Relaxed structures: NbWIrCu

In NbWIrCu, every Ir atom was replaced by Co, Ag or Pt. Each began in the structure of NbWIrCu, and the atoms and the lattice relaxed within its symmetry.

NbWIrCu (Pmm2), relaxed in PBEsol (our DFT code):
{"group": "Pmm2", "cell": {"a": 2.749, "b": 4.429, "c": 4.796}, "sites": [["Cu", "1d", 0.5, 0.5, 0.3317], ["Ir", "1c", 0.5, 0, 0.6639], ["Nb", "1a", 0, 0, 0.1789], ["W", "1b", 0, 0.5, 0.8255]]}

NbWIrCu (Pmm2), relaxed in LDA (SIESTA):
{"group": "Pmm2", "cell": {"a": 2.731, "b": 4.396, "c": 4.77}, "sites": [["Cu", "1d", 0.5, 0.5, 0.3319], ["Ir", "1c", 0.5, 0, 0.6634], ["Nb", "1a", 0, 0, 0.1789], ["W", "1b", 0, 0.5, 0.8257]]}

NbWCoCu (Pmm2), unstable to distortion according to a learned potential, relaxed in PBEsol (our DFT code):
{"group": "Pmm2", "cell": {"a": 2.667, "b": 4.342, "c": 4.656}, "sites": [["Co", "1c", 0.5, 0, 0.6647], ["Cu", "1d", 0.5, 0.5, 0.3367], ["Nb", "1a", 0, 0, 0.1818], ["W", "1b", 0, 0.5, 0.8168]]}

NbWCoCu (Pmm2), unstable to distortion according to a learned potential, relaxed in LDA (SIESTA):
{"group": "Pmm2", "cell": {"a": 2.651, "b": 4.304, "c": 4.625}, "sites": [["Co", "1c", 0.5, 0, 0.6644], ["Cu", "1d", 0.5, 0.5, 0.3368], ["Nb", "1a", 0, 0, 0.1822], ["W", "1b", 0, 0.5, 0.8166]]}

NbWAgCu (Pmm2), unstable to distortion according to a learned potential, relaxed in PBEsol (our DFT code):
{"group": "Pmm2", "cell": {"a": 2.697, "b": 4.539, "c": 4.997}, "sites": [["Ag", "1c", 0.5, 0, 0.6398], ["Cu", "1d", 0.5, 0.5, 0.3533], ["Nb", "1a", 0, 0, 0.1508], ["W", "1b", 0, 0.5, 0.856]]}

NbWAgCu (Pmm2), unstable to distortion according to a learned potential, relaxed in LDA (SIESTA):
{"group": "Pmm2", "cell": {"a": 2.675, "b": 4.505, "c": 4.968}, "sites": [["Ag", "1c", 0.5, 0, 0.6395], ["Cu", "1d", 0.5, 0.5, 0.3536], ["Nb", "1a", 0, 0, 0.1512], ["W", "1b", 0, 0.5, 0.8557]]}

NbWPtCu (Pmm2), relaxed in PBEsol (our DFT code):
{"group": "Pmm2", "cell": {"a": 2.716, "b": 4.458, "c": 4.888}, "sites": [["Cu", "1d", 0.5, 0.5, 0.3393], ["Nb", "1a", 0, 0, 0.1699], ["Pt", "1c", 0.5, 0, 0.6561], ["W", "1b", 0, 0.5, 0.8348]]}

NbWPtCu (Pmm2), relaxed in LDA (SIESTA):
{"group": "Pmm2", "cell": {"a": 2.696, "b": 4.426, "c": 4.86}, "sites": [["Cu", "1d", 0.5, 0.5, 0.3395], ["Nb", "1a", 0, 0, 0.1699], ["Pt", "1c", 0.5, 0, 0.6558], ["W", "1b", 0, 0.5, 0.8348]]}

NbWCoCu (Pmm2), held on the lattice of NbWIrCu, relaxed in r2SCAN (our DFT code):
{"group": "Pmm2", "cell": {"a": 2.764, "b": 4.447, "c": 4.823}, "sites": [["Co", "1c", 0.5, 0, 0.664], ["Cu", "1d", 0.5, 0.5, 0.3389], ["Nb", "1a", 0, 0, 0.1809], ["W", "1b", 0, 0.5, 0.8161]]}

NbWCoCu (Pmm2), held on the lattice of NbWIrCu, relaxed in PBEsol (our DFT code):
{"group": "Pmm2", "cell": {"a": 2.749, "b": 4.429, "c": 4.796}, "sites": [["Co", "1c", 0.5, 0, 0.6651], ["Cu", "1d", 0.5, 0.5, 0.3385], ["Nb", "1a", 0, 0, 0.1798], ["W", "1b", 0, 0.5, 0.8166]]}

NbWCoCu (Pmm2), held on the lattice of NbWIrCu, relaxed in LDA (SIESTA):
{"group": "Pmm2", "cell": {"a": 2.731, "b": 4.396, "c": 4.77}, "sites": [["Co", "1c", 0.5, 0, 0.6644], ["Cu", "1d", 0.5, 0.5, 0.3391], ["Nb", "1a", 0, 0, 0.18], ["W", "1b", 0, 0.5, 0.8165]]}
